La3Bi2Te (Immm)

The starting structure is a calculated one from the Open Quantum Materials Database.

Our DFT code relaxed the cell in r2SCAN, with our DFT code's soft PAW datasets, plane waves to 500 eV, Gaussian smearing of 0.1 eV. That geometry also served for the hybrid HSE06 (our DFT code). A copy was also relaxed with PBEsol (our DFT code) and the machine-learned potential PET-OMAD-S.

Computing times, on virtual CPUs of a shared AMD EPYC server
Method | k-points | One run
r2SCAN (our DFT code) | 8×8×8 | 97 s on 1 CPU
r2SCAN (VASP) | 8×8×8 | not given
PBEsol (our DFT code) | 8×8×8 | 71 s on 1 CPU
r2SCAN+D3(BJ)-ATM+SOC (our DFT code) | 8×8×8 | 70 s on 4 CPUs
HSE06 (our DFT code) | 8×8×8 | 49 s on 12 CPUs
PET-OMAD-S | n/a | under 1 s on 1 CPU
One run is the wall time to compute the 6-atom cell from scratch, at fixed geometry with those k-points, plus any analysis of its bands, orbitals and charges, which differs between methods.

HSE06 tends to make a metal's bands too wide and its moments too large, so a GGA is often nearer to measurement. The density of states is a broadened average over interpolated bands, and can be 20% or more from the value at the Fermi level itself.

Orthorhombic, Immm (No. 71), with a = 4.676 Å, b = 6.604 Å, c = 14.010 Å
Te 2d (0, 1/2, 0)
La 2a (0, 0, 0), 4i (0, 0, 0.3314)
Bi 4j (1/2, 0, 0.1662)

Property | Method and value
Formation energy (eV/atom) | r2SCAN gives −1.515, PBEsol gives −1.265, PET-OMAD-S gives −1.071
Volume per atom (Å³) | r2SCAN gives 36.05, PBEsol gives 34.40, PET-OMAD-S gives 34.83
Bulk modulus (GPa) | PBEsol gives 56
Density of states at E_F (states/eV per atom) | r2SCAN gives 0.37, HSE06 gives 0.30, PBEsol gives 0.38
Shear modulus (GPa) | PBEsol gives 29
Debye temperature from elasticity (K) | PBEsol gives 198
Highest phonon at Γ (cm⁻¹) | PBEsol gives 135, PET-OMAD-S gives 124

It has no band gap in r2SCAN. It has none in HSE06 either. r2SCAN-L in the program VASP has no result, as it failed a test of convergence.

At 0 K, PBEsol finds no imaginary vibration at the zone centre, though PET-OMAD-S finds a vibration that is very soft or unstable.